Relaxed structures from a DFT study of N on O's site in ZnInGaO4 (R3m)

They can include metastable forms and reference structures, such as a clean host or a free molecule. Learned potentials proposed many of the starting structures, and made any amorphous part.

A periodic cell (Ga25In25NO99Zn25, charge +1), relaxed in r2SCAN:
175
Lattice="-8.2766 -4.7785 8.5883 0 9.557 8.5883 -8.2766 4.7785 -8.5883" pbc="T T T"
Zn -8.279 4.782 -8.454
N -8.28 4.782 -6.298
Ga -9.955 3.811 -6.055
Ga -6.601 3.811 -6.062
Ga -8.278 6.719 -6.055
O -9.897 3.847 -4.117
O -6.664 3.848 -4.118
O -8.28 6.648 -4.116
In -13.242 1.914 -3.046
In -9.93 1.909 -3.033
In -6.626 1.909 -3.041
In -3.314 1.914 -3.044
In -11.591 4.785 -3.034
In -8.277 4.779 -2.956
In -4.966 4.784 -3.041
In -9.939 7.646 -3.033
In -6.618 7.645 -3.034
In -8.278 10.512 -3.046
O -11.577 2.876 -1.984
O -8.276 2.856 -1.964
O -4.981 2.876 -1.986
O -9.943 5.741 -1.963
O -6.611 5.74 -1.964
O -8.279 8.588 -1.983
Zn -13.21 0.011 -0.019
Zn -3.343 0.012 -0.012
Zn -11.582 2.871 -0.01
Zn -8.276 2.858 0.008
Zn -4.972 2.87 -0.012
Zn -1.68 2.891 -0.013
Zn -9.94 5.738 0.008
Zn -6.614 5.737 0.008
Zn -8.277 8.595 -0.01
Zn -6.613 11.435 -0.02
O -8.277 4.78 0.55
O -13.243 1.912 0.551
O -9.938 1.907 0.556
O -6.616 1.907 0.557
O -3.312 1.915 0.555
O -11.597 4.779 0.555
O -4.958 4.778 0.556
O -9.936 7.654 0.555
O -6.619 7.653 0.555
O -8.276 10.513 0.55
Ga -11.579 -0.96 2.528
Ga -8.277 -0.958 2.531
Ga -4.975 -0.961 2.53
O -13.238 -0.007 2.496
O -9.931 -0.001 2.512
O -6.623 -0.001 2.514
O -3.316 -0.007 2.494
Ga -13.245 1.911 2.526
Ga -9.933 1.911 2.527
Ga -6.62 1.911 2.528
Ga -3.309 1.911 2.529
O -14.903 2.876 2.492
O -11.592 2.866 2.505
O -8.277 2.867 2.504
O -4.962 2.866 2.508
O -1.652 2.878 2.495
Ga -14.898 4.789 2.531
Ga -11.588 4.778 2.528
Ga -8.277 4.779 2.527
Ga -4.965 4.778 2.528
Ga -1.656 4.79 2.531
O -13.243 5.736 2.511
O -9.933 5.735 2.503
O -6.62 5.735 2.503
O -3.311 5.737 2.512
Ga -13.245 7.647 2.533
Ga -9.932 7.647 2.528
Ga -6.622 7.647 2.528
Ga -3.309 7.647 2.533
O -11.589 8.6 2.51
O -8.277 8.605 2.503
O -4.964 8.6 2.509
Ga -11.595 10.508 2.53
Ga -8.276 10.515 2.526
Ga -4.958 10.508 2.529
O -9.941 11.468 2.49
O -6.612 11.467 2.495
O -11.595 -0.954 4.478
O -8.278 -0.961 4.486
O -4.959 -0.952 4.479
O -13.252 1.911 4.472
O -9.935 1.915 4.477
O -6.622 1.915 4.478
O -3.304 1.908 4.474
O -14.902 4.771 4.479
O -11.587 4.778 4.477
O -8.278 4.78 4.476
O -4.969 4.779 4.478
O -1.655 4.772 4.48
O -13.249 7.65 4.486
O -9.931 7.646 4.477
O -6.625 7.647 4.477
O -3.306 7.65 4.487
O -11.582 10.52 4.479
O -8.281 10.521 4.471
O -4.971 10.518 4.478
In -9.933 0.007 5.546
In -6.624 0.007 5.546
In -13.238 5.733 5.546
In -3.318 5.734 5.548
In -11.583 8.599 5.546
In -4.972 8.599 5.548
In -8.278 -2.862 5.589
In -11.583 2.871 5.551
In -8.279 2.871 5.552
In -4.974 2.872 5.552
In -9.931 5.734 5.553
In -6.626 5.734 5.553
In -14.897 8.602 5.587
In -8.278 8.596 5.553
In -1.659 8.601 5.59
O -9.945 -1.905 6.615
O -6.61 -1.904 6.614
O -11.591 0.958 6.609
O -8.278 0.957 6.612
O -4.966 0.959 6.611
O -13.244 3.822 6.611
O -9.933 3.825 6.615
O -6.625 3.825 6.615
O -3.314 3.822 6.611
O -14.9 6.678 6.61
O -11.59 6.691 6.612
O -8.279 6.69 6.615
O -4.968 6.691 6.613
O -1.655 6.677 6.615
O -13.234 9.566 6.61
O -9.932 9.559 6.61
O -6.625 9.559 6.609
O -3.322 9.565 6.616
Zn -6.597 -1.887 8.574
Zn -11.586 0.963 8.577
Zn -8.278 0.974 8.578
Zn -4.969 0.964 8.579
Zn -13.236 3.82 8.579
Zn -9.929 3.827 8.582
Zn -6.627 3.827 8.582
Zn -3.32 3.821 8.579
Zn -11.574 6.684 8.578
Zn -8.278 6.687 8.583
Zn -4.982 6.684 8.579
Zn -1.664 6.657 8.575
Zn -9.926 9.553 8.579
Zn -6.628 9.553 8.578
O -8.276 -2.829 9.091
O -9.927 0.012 9.146
O -6.628 0.012 9.146
O -11.583 2.87 9.148
O -4.973 2.871 9.148
O -13.235 5.734 9.145
O -3.322 5.733 9.145
O -14.869 8.583 9.093
O -11.585 8.595 9.147
O -8.277 8.597 9.15
O -4.972 8.593 9.147
O -1.684 8.583 9.09
O -8.278 2.875 9.155
O -9.929 5.732 9.156
O -6.628 5.732 9.156
O -8.276 0.968 11.111
Ga -8.277 2.878 11.128
O -9.932 3.823 11.107
O -6.621 3.822 11.107
Ga -9.924 5.729 11.128
Ga -6.631 5.729 11.128
O -11.578 6.684 11.11
O -8.277 6.689 11.108
O -4.976 6.683 11.111
O -8.279 2.894 13.095
O -9.912 5.722 13.096
O -6.645 5.723 13.095
O -8.277 4.78 15.332

A periodic cell (Ga25In25NO99Zn25, atomic moments summing to 0.7 μB), relaxed in r2SCAN:
175
Lattice="-8.2766 -4.7785 8.5883 0 9.557 8.5883 -8.2766 4.7785 -8.5883" pbc="T T T"
Ga -9.941 3.817 -6.061
Ga -6.61 3.817 -6.061
N -8.276 4.778 -6.105
Ga -8.275 6.701 -6.061
O -9.924 3.827 -4.095
O -6.63 3.828 -4.094
O -8.276 6.681 -4.095
In -13.243 1.911 -3.042
In -9.933 1.912 -3.033
In -6.621 1.912 -3.036
In -3.31 1.911 -3.041
In -11.587 4.778 -3.035
In -8.276 4.779 -2.992
In -4.966 4.778 -3.036
In -9.931 7.646 -3.035
In -6.622 7.647 -3.033
In -8.276 10.513 -3.042
O -11.59 2.866 -1.975
O -8.277 2.859 -1.964
O -4.964 2.866 -1.976
O -9.939 5.739 -1.965
O -6.614 5.739 -1.964
O -8.277 8.605 -1.975
Zn -11.589 2.866 -0.007
Zn -8.275 2.863 0.002
Zn -4.963 2.866 -0.007
Zn -9.935 5.736 0.002
Zn -6.617 5.736 0.002
Zn -8.276 8.604 -0.007
O -13.245 1.909 0.558
O -9.935 1.91 0.559
O -6.617 1.909 0.559
O -3.307 1.91 0.558
O -11.59 4.777 0.559
O -8.276 4.779 0.558
O -4.961 4.777 0.559
O -9.932 7.649 0.559
O -6.621 7.649 0.559
O -8.275 10.516 0.558
Ga -11.583 -0.957 2.526
Ga -8.276 -0.957 2.527
Ga -4.968 -0.957 2.526
O -13.235 -0.006 2.509
O -9.93 -0.001 2.51
O -6.621 -0.001 2.51
O -3.316 -0.007 2.508
Ga -13.247 1.908 2.528
Ga -9.933 1.911 2.528
Ga -6.618 1.91 2.528
Ga -3.304 1.908 2.527
O -14.898 2.876 2.505
O -11.589 2.865 2.511
O -8.275 2.866 2.51
O -4.961 2.864 2.511
O -1.652 2.875 2.508
Ga -14.896 4.782 2.526
Ga -11.587 4.777 2.528
Ga -8.275 4.778 2.528
Ga -4.963 4.777 2.528
Ga -1.654 4.781 2.526
O -13.241 5.735 2.509
O -9.931 5.734 2.51
O -6.619 5.734 2.51
O -3.309 5.735 2.51
Ga -13.242 7.646 2.526
Ga -9.93 7.647 2.528
Ga -6.621 7.647 2.528
Ga -3.309 7.646 2.527
O -11.587 8.6 2.509
O -8.275 8.604 2.511
O -4.964 8.6 2.51
Ga -11.589 10.51 2.526
Ga -8.276 10.519 2.528
Ga -4.962 10.511 2.526
O -9.939 11.465 2.505
O -6.612 11.465 2.509
O -11.588 -0.955 4.478
O -8.276 -0.956 4.478
O -4.965 -0.956 4.478
O -13.247 1.91 4.478
O -9.932 1.912 4.478
O -6.621 1.912 4.478
O -3.306 1.909 4.477
O -14.898 4.778 4.477
O -11.587 4.779 4.478
O -8.277 4.779 4.478
O -4.966 4.778 4.478
O -1.655 4.778 4.478
O -13.244 7.647 4.477
O -9.932 7.646 4.478
O -6.622 7.646 4.478
O -3.309 7.646 4.478
O -11.586 10.514 4.477
O -8.278 10.518 4.478
O -4.966 10.513 4.478
In -9.932 0 5.549
In -6.621 0 5.549
In -11.588 2.867 5.55
In -4.965 2.867 5.55
In -13.243 5.735 5.548
In -3.31 5.735 5.55
In -11.588 8.602 5.548
In -8.277 8.602 5.55
In -4.966 8.602 5.549
In -8.276 -2.867 5.553
In -8.277 2.867 5.551
In -9.932 5.735 5.551
In -6.621 5.734 5.551
In -14.898 8.602 5.553
In -1.655 8.602 5.553
O -9.934 -1.911 6.607
O -6.619 -1.911 6.608
O -11.587 0.957 6.61
O -8.277 0.955 6.61
O -4.966 0.956 6.61
O -13.242 3.824 6.611
O -9.933 3.823 6.611
O -6.621 3.823 6.611
O -3.311 3.823 6.61
O -14.899 6.688 6.607
O -11.589 6.691 6.61
O -8.277 6.691 6.611
O -4.965 6.691 6.61
O -1.654 6.688 6.609
O -13.241 9.559 6.607
O -9.932 9.557 6.611
O -6.622 9.557 6.61
O -3.312 9.559 6.608
Zn -9.934 -1.909 8.575
Zn -6.617 -1.908 8.576
Zn -11.586 0.957 8.578
Zn -8.276 0.958 8.578
Zn -4.966 0.957 8.578
Zn -13.24 3.823 8.579
Zn -9.931 3.824 8.579
Zn -6.622 3.824 8.579
Zn -3.312 3.823 8.578
Zn -14.897 6.685 8.575
Zn -11.586 6.689 8.578
Zn -8.276 6.689 8.579
Zn -4.967 6.689 8.578
Zn -1.656 6.686 8.577
Zn -13.238 9.559 8.575
Zn -9.931 9.556 8.579
Zn -6.621 9.556 8.578
Zn -3.314 9.558 8.575
O -8.276 -2.863 9.118
O -9.931 0.002 9.143
O -6.621 0.003 9.142
O -11.586 2.868 9.145
O -8.276 2.868 9.145
O -4.967 2.868 9.145
O -13.241 5.734 9.143
O -9.931 5.734 9.145
O -6.622 5.734 9.145
O -3.313 5.733 9.142
O -14.893 8.599 9.118
O -11.586 8.6 9.143
O -8.276 8.6 9.145
O -4.967 8.6 9.143
O -1.658 8.6 9.117
O -8.275 0.958 11.097
Ga -8.276 2.868 11.115
O -9.931 3.822 11.096
O -6.62 3.822 11.096
Ga -9.93 5.733 11.115
Ga -6.622 5.733 11.115
O -11.584 6.688 11.097
O -8.275 6.689 11.096
O -4.966 6.688 11.097
O -8.277 2.869 13.066
O -9.93 5.733 13.066
O -6.623 5.734 13.066
O -8.276 4.779 15.201
Zn -8.276 4.779 17.168

A periodic cell (Ga9In9NO35Zn9, charge +1), relaxed in HSE06:
63
Lattice="-4.966 -8.6013 0 4.966 -8.6013 0 -1.6553 -4.7785 8.5883" pbc="T T T"
Zn -3.284 -5.729 0.007
Zn -1.645 -2.892 0.008
Zn 0.009 -17.205 0.087
O 0.001 -15.293 0.559
O -1.657 -12.421 0.57
O 1.651 -12.421 0.56
O -3.3 -9.564 0.56
O -0.002 -9.558 0.571
O 3.317 -9.556 0.561
O -1.65 -6.694 0.579
O 1.654 -6.69 0.565
O 0.005 -3.827 0.579
N -0.007 -17.199 2.372
O -1.653 -14.324 2.513
O 1.661 -14.321 2.51
Ga -1.65 -12.423 2.538
Ga 1.657 -12.425 2.547
O -3.301 -11.48 2.536
O 0.01 -11.474 2.531
O 3.301 -11.481 2.51
Ga -3.253 -9.591 2.537
Ga 0.002 -9.563 2.538
O -1.641 -8.604 2.535
O 1.647 -8.61 2.513
Ga -1.65 -6.688 2.548
Ga 1.657 -6.691 2.539
O 0.004 -5.737 2.529
Ga 0.001 -3.829 2.549
Ga 0.003 -15.223 2.551
Ga 3.254 -9.594 2.557
O -1.611 -18.143 4.477
O -3.306 -15.295 4.485
O 0.008 -15.343 4.473
O -4.984 -12.429 4.506
O -1.651 -12.427 4.49
O 1.672 -12.435 4.513
O 0.003 -9.56 4.49
O -3.364 -9.527 4.464
O -1.66 -6.673 4.505
In -1.661 -14.34 5.544
In -3.315 -11.471 5.54
In -0.001 -11.469 5.545
In -1.656 -8.596 5.54
In 1.655 -8.595 5.544
In -0.003 -17.202 5.636
In 1.663 -14.337 5.583
In 3.314 -11.475 5.586
In 0.001 -5.735 5.575
O -1.667 -16.24 6.611
O -3.31 -13.376 6.602
O -0.005 -13.394 6.6
O -4.963 -10.52 6.622
O -1.673 -10.502 6.59
O 1.661 -10.502 6.6
O -3.303 -7.644 6.622
O -0.003 -7.648 6.602
O -1.655 -4.78 6.7
Zn -1.662 -16.243 8.587
Zn -3.289 -13.363 8.568
Zn -0.02 -13.368 8.578
Zn -1.66 -10.511 8.577
Zn 1.633 -10.501 8.577
Zn -0.005 -7.673 8.568

A periodic cell (Ga9In9NO35Zn9, net moment 1 μB), relaxed in HSE06:
63
Lattice="-4.966 -8.6013 0 4.966 -8.6013 0 -1.6553 -4.7785 8.5883" pbc="T T T"
Zn -0.004 -11.467 0.005
Zn -3.307 -5.735 0.008
Zn -0.001 -5.735 0.003
Zn -1.654 -2.871 0.008
O -0.002 -15.293 0.546
O -3.307 -9.56 0.545
O 3.311 -9.556 0.547
O -1.659 -12.425 0.568
O 1.652 -12.423 0.562
O -0.002 -9.555 0.568
O -1.655 -6.694 0.573
O 1.656 -6.692 0.571
O 0.003 -3.823 0.573
N 0.004 -17.205 2.507
Ga 0.003 -15.273 2.54
O -1.651 -14.329 2.527
O 1.659 -14.328 2.519
Ga -1.652 -12.425 2.535
Ga 1.656 -12.424 2.539
O -3.3 -11.474 2.534
O 0.004 -11.471 2.523
O 3.306 -11.475 2.519
Ga -3.29 -9.569 2.535
Ga 0.002 -9.56 2.535
Ga 3.297 -9.568 2.541
O -1.645 -8.607 2.534
O 1.652 -8.609 2.527
Ga -1.654 -6.693 2.54
Ga 1.66 -6.693 2.535
O 0.004 -5.736 2.527
Ga 0.003 -3.822 2.54
O -1.644 -18.157 4.505
O -3.305 -15.295 4.485
O 0.003 -15.303 4.504
O -4.968 -12.423 4.488
O -1.65 -12.424 4.489
O 1.657 -12.426 4.492
O -3.318 -9.553 4.504
O 0.002 -9.562 4.489
O -1.658 -6.689 4.488
In 0 -17.202 5.609
In -1.656 -14.334 5.556
In 1.654 -14.335 5.568
In -3.308 -11.469 5.555
In -0.001 -11.468 5.559
In 3.31 -11.468 5.569
In -1.654 -8.603 5.555
In 1.654 -8.601 5.556
In 0.002 -5.736 5.557
O -1.666 -16.241 6.618
O -3.313 -13.378 6.604
O -0.004 -13.378 6.61
O -4.964 -10.52 6.619
O -1.658 -10.511 6.613
O 1.651 -10.509 6.61
O -3.303 -7.642 6.62
O -0.003 -7.644 6.605
O -1.654 -4.779 6.605
Zn -3.307 -13.376 8.578
Zn -0.003 -13.38 8.586
Zn 1.652 -10.512 8.586
Zn -0.003 -7.652 8.578
Zn -1.653 -4.78 8.583

A periodic cell (Ga9In9NO35Zn9, charge -1), relaxed in HSE06:
63
Lattice="-4.966 -8.6013 0 4.966 -8.6013 0 -1.6553 -4.7785 8.5883" pbc="T T T"
Zn -0.002 -17.202 0.137
O 0.002 -15.211 0.494
O -3.242 -9.597 0.494
O 3.242 -9.6 0.494
O -1.649 -12.419 0.555
O 1.65 -12.422 0.56
O -0.002 -9.566 0.555
O -1.655 -6.687 0.553
O 1.65 -6.687 0.565
O -0.003 -3.825 0.553
N 0.002 -17.203 2.416
Ga 0.006 -15.331 2.508
O -1.653 -14.333 2.516
O 1.662 -14.331 2.511
Ga -1.654 -12.426 2.521
Ga 1.664 -12.429 2.535
O -3.309 -11.477 2.511
O 0.007 -11.472 2.525
O 3.311 -11.475 2.512
Ga 0.002 -9.557 2.521
Ga -3.344 -9.537 2.501
Ga 3.349 -9.542 2.508
O -1.646 -8.598 2.513
O 1.655 -8.604 2.514
Ga -1.662 -6.69 2.533
Ga 1.662 -6.693 2.533
O 0 -5.734 2.51
Ga -0.002 -3.816 2.533
O -1.688 -18.189 4.506
O -3.319 -15.287 4.484
O 0.011 -15.247 4.507
O -4.973 -12.432 4.491
O -1.654 -12.421 4.475
O 1.665 -12.43 4.496
O -3.27 -9.581 4.49
O -0.001 -9.56 4.475
O -1.652 -6.679 4.491
In 0.001 -17.203 5.451
In -1.651 -14.334 5.537
In -3.307 -11.465 5.539
In -0.001 -11.467 5.535
In -1.656 -8.605 5.538
In 1.656 -8.605 5.538
In 1.659 -14.329 5.591
In 3.308 -11.474 5.59
In -0.009 -5.729 5.577
O -1.652 -16.248 6.586
O -3.3 -13.371 6.589
O -0.018 -13.357 6.604
O -4.952 -10.495 6.581
O -1.647 -10.516 6.608
O 1.628 -10.507 6.603
O -3.318 -7.665 6.581
O -0.002 -7.658 6.59
O -1.656 -4.777 6.654
Zn -1.648 -16.252 8.559
Zn -3.3 -13.376 8.569
Zn -0.012 -13.376 8.577
Zn -4.96 -10.496 8.557
Zn -1.657 -10.512 8.581
Zn 1.646 -10.505 8.576
Zn -3.323 -7.66 8.557
Zn 0.001 -7.658 8.571

A periodic cell (Ga9In9NO35Zn9, charge +1, net moment 2 μB), relaxed in DD-RSH-CAM:
63
Lattice="-4.966 -8.6013 0 4.966 -8.6013 0 -1.6553 -4.7785 8.5883" pbc="T T T"
Zn -0.008 -11.464 0.01
Zn -3.3 -5.737 0.019
Zn -0.003 -5.733 0.005
Zn -1.646 -2.873 0.02
O -0.002 -15.339 0.607
O -1.658 -12.425 0.574
O 1.652 -12.421 0.567
O 0.001 -9.555 0.574
O -3.34 -9.541 0.603
O 3.357 -9.528 0.612
O -1.656 -6.697 0.588
O 1.659 -6.693 0.579
O 0.005 -3.82 0.589
N -0.003 -17.202 2.535
O -1.658 -14.315 2.521
O 1.662 -14.315 2.518
Ga -1.649 -12.422 2.541
Ga 1.649 -12.421 2.538
O -3.289 -11.483 2.53
O 0.001 -11.469 2.522
O 3.296 -11.485 2.518
Ga -3.231 -9.603 2.547
Ga 0.001 -9.564 2.541
O -1.632 -8.612 2.53
O 1.636 -8.61 2.522
Ga -1.648 -6.693 2.539
Ga 1.656 -6.691 2.538
O 0.005 -5.737 2.527
Ga 0.006 -3.828 2.539
Ga 0 -15.201 2.553
Ga 3.233 -9.602 2.56
O -1.611 -18.139 4.484
O -3.299 -15.299 4.481
O 0.005 -15.346 4.478
O -4.962 -12.414 4.476
O -1.651 -12.427 4.5
O 1.651 -12.423 4.49
O 0.003 -9.561 4.5
O -3.363 -9.527 4.479
O -1.663 -6.7 4.476
In 1.663 -14.337 5.532
In 0.002 -11.47 5.549
In 3.314 -11.475 5.535
In 0.003 -5.736 5.516
In -1.664 -14.335 5.556
In -3.317 -11.477 5.552
In -1.652 -8.592 5.552
In 1.649 -8.595 5.557
In 0 -17.204 5.668
O -1.669 -16.239 6.607
O -3.327 -13.386 6.597
O 0.009 -13.401 6.594
O -4.976 -10.53 6.618
O -1.674 -10.502 6.59
O 1.674 -10.511 6.594
O -3.3 -7.627 6.619
O -0.003 -7.628 6.598
O -1.65 -4.782 6.573
Zn -1.644 -4.781 8.502
Zn -3.302 -13.374 8.58
Zn -0.006 -13.374 8.587
Zn 1.645 -10.51 8.586
Zn -0.002 -7.656 8.58

A periodic cell (Ga9In9NO35Zn9, net moment 1 μB), relaxed in DD-RSH-CAM:
63
Lattice="-4.966 -8.6013 0 4.966 -8.6013 0 -1.6553 -4.7785 8.5883" pbc="T T T"
Zn -0.003 -11.467 0.009
Zn 1.655 -8.601 0.003
Zn -3.311 -5.739 0.013
Zn 0 -5.735 0.01
Zn 3.31 -5.735 0.003
Zn -1.652 -2.865 0.013
O -0.003 -15.302 0.564
O -1.657 -12.425 0.579
O 1.654 -12.424 0.572
O -3.317 -9.554 0.563
O -0.001 -9.556 0.579
O 3.317 -9.55 0.564
O -1.654 -6.696 0.583
O 1.657 -6.691 0.585
O 0.005 -3.821 0.583
N 0.004 -17.205 2.543
Ga 0.001 -15.264 2.547
O -1.652 -14.325 2.525
O 1.658 -14.326 2.517
Ga -1.651 -12.425 2.541
Ga 1.656 -12.425 2.54
O -3.296 -11.475 2.528
O 0.004 -11.471 2.519
O 3.304 -11.476 2.517
Ga -3.283 -9.573 2.545
Ga 0.003 -9.561 2.541
Ga 3.288 -9.572 2.547
O -1.642 -8.611 2.527
O 1.648 -8.609 2.525
Ga -1.655 -6.696 2.541
Ga 1.661 -6.693 2.541
O 0.004 -5.736 2.525
Ga 0.005 -3.82 2.541
O -1.652 -18.159 4.508
O -3.305 -15.295 4.487
O 0.001 -15.295 4.508
O -4.963 -12.42 4.484
O -1.651 -12.424 4.493
O 1.652 -12.423 4.489
O -3.311 -9.557 4.509
O 0.001 -9.562 4.493
O -1.658 -6.696 4.484
In 1.654 -14.336 5.547
In 3.31 -11.467 5.547
In 0 -5.734 5.535
In 0.001 -17.204 5.595
In -1.654 -14.335 5.552
In -3.31 -11.467 5.551
In 0 -11.468 5.553
In -1.657 -8.603 5.551
In 1.655 -8.603 5.552
O -1.662 -16.243 6.61
O -3.316 -13.38 6.594
O -0.001 -13.377 6.602
O -4.969 -10.519 6.611
O -1.655 -10.513 6.607
O 1.653 -10.513 6.602
O -3.306 -7.64 6.611
O -0.002 -7.641 6.594
O -1.655 -4.778 6.577
Zn -1.656 -4.779 8.548
Zn -3.312 -13.381 8.584
Zn 0 -7.645 8.584

A periodic cell (Ga9In9NO35Zn9, charge -1), relaxed in DD-RSH-CAM:
63
Lattice="-4.966 -8.6013 0 4.966 -8.6013 0 -1.6553 -4.7785 8.5883" pbc="T T T"
Zn -0.001 -17.202 0.138
O 0.002 -15.212 0.505
O -3.242 -9.597 0.508
O 3.243 -9.6 0.505
O -1.649 -12.42 0.566
O 1.651 -12.422 0.568
O -0.001 -9.565 0.566
O -1.654 -6.687 0.56
O 1.65 -6.687 0.572
O -0.003 -3.826 0.56
N 0.002 -17.203 2.426
Ga 0.006 -15.323 2.511
O -1.656 -14.33 2.517
O 1.665 -14.33 2.512
Ga -1.653 -12.424 2.524
Ga 1.663 -12.428 2.535
O -3.309 -11.481 2.513
O 0.008 -11.472 2.53
O 3.31 -11.479 2.513
Ga 0.002 -9.558 2.524
Ga -3.337 -9.541 2.505
Ga 3.341 -9.546 2.51
O -1.643 -8.595 2.515
O 1.651 -8.602 2.514
Ga -1.661 -6.689 2.532
Ga 1.661 -6.693 2.531
O 0 -5.734 2.509
Ga -0.003 -3.818 2.532
O -1.689 -18.188 4.505
O -3.319 -15.287 4.479
O 0.01 -15.247 4.506
O -4.973 -12.433 4.486
O -1.653 -12.422 4.474
O 1.664 -12.429 4.493
O -3.27 -9.581 4.493
O 0 -9.56 4.474
O -1.651 -6.679 4.487
In -0.002 -17.201 5.453
In -1.653 -14.335 5.535
In -3.309 -11.468 5.537
In -0.001 -11.467 5.537
In -1.654 -8.603 5.536
In 1.657 -8.603 5.536
In 1.659 -14.33 5.585
In 3.308 -11.472 5.584
In -0.007 -5.729 5.571
O -1.655 -16.246 6.578
O -3.301 -13.372 6.579
O -0.017 -13.359 6.592
O -4.953 -10.497 6.57
O -1.649 -10.515 6.595
O 1.63 -10.507 6.592
O -3.317 -7.663 6.569
O -0.001 -7.656 6.58
O -1.656 -4.776 6.636
Zn 0.004 -19.097 8.56
Zn -1.648 -16.251 8.565
Zn 1.643 -16.26 8.559
Zn -3.3 -13.378 8.574
Zn -0.011 -13.378 8.58
Zn -1.656 -10.513 8.582
Zn 1.648 -10.505 8.579
Zn 0.003 -7.656 8.575

A periodic cell (Ga9In9NO35Zn9, charge +1, net moment 2 μB), relaxed in HSE06:
63
Lattice="-4.966 -8.6013 0 4.966 -8.6013 0 -1.6553 -4.7785 8.5883" pbc="T T T"
Zn -0.004 -11.468 0.004
Zn -1.635 -8.58 0.002
Zn -3.303 -5.73 0.001
Zn 0.001 -5.736 0
Zn -1.655 -2.879 0.002
Zn 1.647 -2.897 0.003
O -0.002 -15.298 0.564
O -1.657 -12.419 0.567
O 1.652 -12.423 0.562
O -0.006 -9.56 0.567
O 3.317 -9.551 0.568
O -3.356 -9.531 0.609
O -1.655 -6.689 0.578
O 1.656 -6.691 0.57
O -0.001 -3.825 0.579
N 0.012 -17.212 2.497
Ga 0.025 -15.244 2.541
O -1.641 -14.333 2.521
O 1.669 -14.324 2.522
Ga -1.639 -12.438 2.543
Ga 1.654 -12.426 2.538
O -3.283 -11.489 2.518
O 0.005 -11.472 2.53
O 3.306 -11.489 2.521
Ga 0.019 -9.565 2.542
Ga 3.279 -9.607 2.543
O -1.625 -8.615 2.517
O 1.659 -8.615 2.52
Ga -1.644 -6.692 2.54
Ga 1.667 -6.697 2.537
O 0.01 -5.741 2.531
Ga 0.007 -3.833 2.541
Ga -3.221 -9.611 2.557
O -1.637 -18.148 4.49
O -3.305 -15.296 4.487
O 0 -15.312 4.493
O -4.959 -12.415 4.485
O -1.662 -12.423 4.503
O 1.653 -12.423 4.494
O -0.004 -9.552 4.503
O -3.351 -9.531 4.468
O -1.659 -6.701 4.484
In 1.656 -14.333 5.544
In 3.309 -11.469 5.546
In -0.002 -5.732 5.528
In -0.013 -17.195 5.618
In -1.663 -14.333 5.561
In -3.32 -11.481 5.568
In -0.001 -11.467 5.557
In -1.648 -8.587 5.567
In 1.65 -8.595 5.561
O -1.67 -16.238 6.616
O -3.333 -13.387 6.627
O -0.002 -13.384 6.609
O -4.965 -10.516 6.613
O -1.681 -10.497 6.6
O 1.658 -10.507 6.608
O -3.305 -7.643 6.615
O -0.005 -7.621 6.628
O -1.655 -4.778 6.595
Zn 3.277 -13.359 8.533
Zn -0.013 -13.375 8.583
Zn 1.646 -10.505 8.582

A periodic cell (Ga9In9NO35Zn9, charge +1, net moment 2 μB), relaxed in DD-RSH-CAM:
63
Lattice="-4.966 -8.6013 0 4.966 -8.6013 0 -1.6553 -4.7785 8.5883" pbc="T T T"
Zn -0.008 -11.464 0.003
Zn -1.649 -8.587 0.001
Zn -3.301 -5.731 0.009
Zn -0.001 -5.735 0.003
Zn -1.647 -2.873 0.014
Zn 1.644 -2.878 0
O -0.004 -15.301 0.589
O -1.661 -12.416 0.578
O 1.65 -12.418 0.567
O -0.007 -9.557 0.579
O -3.369 -9.522 0.639
O 3.339 -9.534 0.61
O -1.655 -6.694 0.588
O 1.658 -6.692 0.578
O 0.003 -3.823 0.589
N 0.007 -17.208 2.526
Ga 0.015 -15.19 2.54
O -1.652 -14.324 2.522
O 1.672 -14.316 2.517
Ga -1.643 -12.433 2.542
Ga 1.651 -12.426 2.538
O -3.286 -11.498 2.531
O 0.004 -11.473 2.525
O 3.3 -11.5 2.517
Ga 0.01 -9.566 2.543
O -1.623 -8.612 2.529
O 1.644 -8.613 2.522
Ga -1.645 -6.693 2.543
Ga 1.661 -6.695 2.539
O 0.009 -5.742 2.529
Ga 0.007 -3.837 2.544
Ga -3.191 -9.634 2.571
Ga 3.224 -9.633 2.553
O -1.621 -18.139 4.464
O -3.303 -15.297 4.485
O 0.001 -15.332 4.467
O -4.96 -12.419 4.485
O -1.653 -12.428 4.497
O 1.651 -12.423 4.49
O 0.002 -9.558 4.496
O -3.349 -9.533 4.465
O -1.657 -6.699 4.485
In 1.656 -14.34 5.537
In 3.315 -11.467 5.541
In 0.002 -5.735 5.534
In -0.001 -17.201 5.63
In -1.66 -14.338 5.552
In -3.314 -11.474 5.559
In -0.003 -11.467 5.551
In -1.653 -8.596 5.558
In 1.654 -8.596 5.553
O -1.662 -16.244 6.601
O -3.324 -13.384 6.606
O 0.004 -13.394 6.592
O -4.97 -10.518 6.607
O -1.672 -10.503 6.592
O 1.668 -10.507 6.588
O -3.307 -7.636 6.612
O -0.004 -7.631 6.606
O -1.658 -4.775 6.575
Zn 3.29 -13.353 8.523
Zn -0.011 -13.374 8.585
Zn 1.645 -10.502 8.581
